Relaxed structures: MnPd

A uniaxial stress strained MnPd along [001]. Positive strain is tensile. The atoms and the rest of the lattice relaxed, so that the only stress is the imposed one.

MnPd (Pm-3m), -2% uniaxial strain along [001], spin-polarized, relaxed in PBEsol (VASP):
{"group": "P4/mmm", "cell": {"a": 3.09, "c": 2.989}, "sites": [["Mn", "1a", 0, 0, 0], ["Pd", "1d", 0.5, 0.5, 0.5]]}

MnPd (Pm-3m), -1% uniaxial strain along [001], spin-polarized, relaxed in PBEsol (VASP):
{"group": "P4/mmm", "cell": {"a": 3.072, "c": 3.02}, "sites": [["Mn", "1a", 0, 0, 0], ["Pd", "1d", 0.5, 0.5, 0.5]]}

MnPd (Pm-3m), +1% uniaxial strain along [001], spin-polarized, relaxed in PBEsol (VASP):
{"group": "P4/mmm", "cell": {"a": 3.027, "c": 3.081}, "sites": [["Mn", "1a", 0, 0, 0], ["Pd", "1d", 0.5, 0.5, 0.5]]}

MnPd (Pm-3m), +2% uniaxial strain along [001], spin-polarized, relaxed in PBEsol (VASP):
{"group": "P4/mmm", "cell": {"a": 3.006, "c": 3.111}, "sites": [["Mn", "1a", 0, 0, 0], ["Pd", "1d", 0.5, 0.5, 0.5]]}

MnPd (Pm-3m), +2% uniaxial strain along [001], spin-polarized, relaxed in r2SCAN (VASP):
{"group": "P4/mmm", "cell": {"a": 3.067, "c": 3.17}, "sites": [["Mn", "1a", 0, 0, 0], ["Pd", "1d", 0.5, 0.5, 0.5]]}

MnPd (Pm-3m), +2% uniaxial strain along [001], other dimensions held, spin-polarized, relaxed in PBEsol (VASP):
{"group": "P4/mmm", "cell": {"a": 3.05, "c": 3.111}, "sites": [["Mn", "1a", 0, 0, 0], ["Pd", "1d", 0.5, 0.5, 0.5]]}
